ReMo3Se8 (P-6m2)

This crystal was modelled from WMo3Se8 (P3m1) by replacing W by Re.

r2SCAN+D3(BJ): meta-GGA DFT (our DFT code), gave the structure
HSE06+D3(BJ): hybrid DFT (our DFT code), relaxed for itself
rVV10: plane-wave DFT (our DFT code), relaxed for itself

Computing times, on virtual CPUs of a shared Intel Xeon server
Method | k-points | One run
r2SCAN+D3(BJ) (our DFT code) | 11×11×1 | 2.4 min on 1 CPU
r2SCAN+D3(BJ) (VASP) | 11×11×1 | not given
rVV10 (our DFT code) | 11×11×1 | 88 s on 1 CPU
MS2 (GPAW) | 11×11×1 | not given
HSE06+D3(BJ) (our DFT code) | 10×10×1 | 2.4 min on 6 CPUs
PBEsol+DMFT (w2dynamics) | 12×12×2 | not given
One run is the wall time to compute the 12-atom cell from scratch, at fixed geometry with those k-points, plus any analysis of its bands, orbitals and charges, which differs between methods. DMFT's k-points and times are for primitive cells, which can have fewer atoms, and one run covers its bands and all the iterations of its loop.

A machine-learned potential finds that this structure, once disturbed, distorts and gains at least 16 meV per atom. HSE06+D3(BJ) (our DFT code): In tests on layered crystals, this functional made a layer's own lattice about 1% too small, and put the layers about 3% too close. HSE06+D3(BJ) tends to make a metal's bands too wide and its moments too large, so a GGA is often nearer to measurement. The density of states is a broadened average over interpolated bands, and can be 20% or more from the value at the Fermi level itself.

Property | Method and value
Formation energy (eV/atom) | r2SCAN+D3(BJ) gives −0.595, HSE06+D3(BJ) gives −0.600, rVV10 gives −0.447
Volume per atom (Å³) | r2SCAN+D3(BJ) gives 20.42, HSE06+D3(BJ) gives 18.67, rVV10 gives 21.27
Bulk modulus (GPa) | HSE06+D3(BJ) gives 63, rVV10 gives 45
Density of states within 0.4 eV of E_F (states/eV per atom) | r2SCAN+D3(BJ) gives 0.30, HSE06+D3(BJ) gives 0.19, rVV10 gives 0.34
Shear modulus (GPa) | HSE06+D3(BJ) gives 51, rVV10 gives 27

It has no band gap in r2SCAN+D3(BJ), and the states at the Fermi level are mainly Re d. It has none in HSE06+D3(BJ) either. Dynamical mean-field theory (PBEsol+DMFT in w2dynamics; U = 3.2 eV and J = 0.53 eV on Mo d; a static U of 3 eV on Se p) describes the paramagnet at 600 K. Such results depend on U and J, and some true Mott insulators stay metals. The paramagnet is a Fermi liquid. It has a mass enhancement of 1.0 and no large unscreened d moment.

At 0 K, r2SCAN+D3(BJ) finds no imaginary vibration at the zone centre.

Hexagonal, P-6m2 (No. 187), with a = 3.312 Å, c = 25.795 Å
Se 2i (2/3, 1/3, 0.3158), 2i (2/3, 1/3, 0.1876), 2g (0, 0, 0.4374), 2g (0, 0, 0.0641)
Mo 1e (2/3, 1/3, 0), 2g (0, 0, 0.2517)
Re 1f (2/3, 1/3, 1/2)